Relaxed structures: CaSnO2

Biaxial strain was applied to a sheet of CaSnO2 in its plane. Positive strain is tensile. Only the atoms relaxed in the strained cells.

A sheet of CaSnO2, relaxed in PBE (GPAW):
8
Lattice="4.4125 0 0 0 7.2981 0 0 0 15.3614" pbc="T T F"
Sn 3.309 4.575 6.667
Ca 3.309 0.94 6.829
O 1.103 1.025 7.371
O 1.103 4.408 7.416
O 3.309 2.89 7.946
O 3.309 6.273 7.99
Ca 1.103 6.358 8.533
Sn 1.103 2.723 8.694

A sheet of CaSnO2, -1.6% biaxial strain in its plane, relaxed in PBE (GPAW):
8
Lattice="4.3419 0 0 0 7.1822 0 0 0 15.3614" pbc="T T F"
Sn 3.256 4.528 6.673
Ca 3.256 0.895 6.76
O 1.085 0.996 7.328
O 1.085 4.354 7.436
O 3.256 2.828 7.925
O 3.256 6.186 8.033
Ca 1.085 6.287 8.601
Sn 1.085 2.654 8.688

A sheet of CaSnO2, -0.8% biaxial strain in its plane, relaxed in PBE (GPAW):
8
Lattice="4.3772 0 0 0 7.2406 0 0 0 15.3614" pbc="T T F"
Sn 3.283 4.553 6.671
Ca 3.283 0.918 6.793
O 1.094 1.01 7.348
O 1.094 4.382 7.427
O 3.283 2.859 7.934
O 3.283 6.23 8.013
Ca 1.094 6.323 8.568
Sn 1.094 2.688 8.691

A sheet of CaSnO2, +0.8% biaxial strain in its plane, relaxed in PBE (GPAW):
8
Lattice="4.4478 0 0 0 7.3574 0 0 0 15.3614" pbc="T T F"
Sn 3.336 4.598 6.664
Ca 3.336 0.963 6.866
O 1.112 1.04 7.396
O 1.112 4.434 7.404
O 3.336 2.923 7.957
O 3.336 6.317 7.966
Ca 1.112 6.394 8.495
Sn 1.112 2.759 8.698

A sheet of CaSnO2, +1.6% biaxial strain in its plane, relaxed in PBE (GPAW):
8
Lattice="4.4831 0 0 0 7.4158 0 0 0 15.3614" pbc="T T F"
Sn 3.362 4.622 6.661
Ca 3.362 0.984 6.903
O 1.121 1.054 7.419
O 1.121 4.461 7.394
O 3.362 6.362 7.942
O 3.362 2.955 7.967
Ca 1.121 6.431 8.458
Sn 1.121 2.794 8.7
